Computed properties of CaAgMgSi2 (I-4m2)

CaAgMgSi2 was built from CaAgZnSi2 (I-4m2) by replacing Zn by Mg.

How was it computed?
Our DFT code relaxed the cell in r2SCAN, with our DFT code's soft PAW datasets, plane waves to 500 eV, Gaussian smearing of 0.1 eV. A copy was also relaxed with the hybrid HSE06 (our DFT code) and PBEsol (our DFT code).

Computing times, on virtual CPUs of a shared AMD EPYC server
Method | k-points | One run
r2SCAN (our DFT code) | 9×9×9 | 42 s on 1 CPU
r2SCAN (VASP) | 9×9×9 | not given
PBEsol (our DFT code) | 9×9×9 | 28 s on 1 CPU
SCAN (GPAW) | 9×9×9 | not given
mBEEF (VASP) | 9×9×9 | not given
HSE06 (our DFT code) | 7×7×7 | 68 s on 4 CPUs
HISS (our DFT code) | 7×7×7 | 53 s on 4 CPUs
One run is the wall time to compute the 5-atom cell from scratch, at fixed geometry with those k-points, plus any analysis of its bands, orbitals and charges, which differs between methods.

HSE06 tends to make a metal's bands too wide and its moments too large, so a GGA is often nearer to measurement. The density of states is a broadened average over interpolated bands, and can be 20% or more from the value at the Fermi level itself.

Where are the atoms?
The crystal is tetragonal (I-4m2). Its primitive cell in extended XYZ format, in Å:
5
Lattice="0 -4.2344 0 -4.2344 0 0 2.1172 -2.1172 -5.5277" pbc="T T T"
Si -2.117 -2.117 -1.156
Si 0 -4.234 -4.372
Ca 0 0 0
Mg -2.117 -4.234 -2.764
Ag 0 -2.117 -2.764

What does the calculation predict?
Property | Method and value
Formation energy (eV/atom) | r2SCAN gives −0.367, HSE06 gives −0.330, PBEsol gives −0.380
Volume per atom (Å³) | r2SCAN gives 19.82, HSE06 gives 19.96, PBEsol gives 19.35
Bulk modulus (GPa) | HSE06 gives 67, PBEsol gives 71
Density of states at E_F (states/eV per atom) | r2SCAN gives 0.18, HSE06 gives 0.16, PBEsol gives 0.19
Shear modulus (GPa) | HSE06 gives 47, PBEsol gives 47
Debye temperature from elasticity (K) | HSE06 gives 425, PBEsol gives 427

It has no band gap in r2SCAN. It has none in HSE06 or HISS either.

What is known of its stability?
At 0 K, r2SCAN finds no imaginary vibration at the zone centre.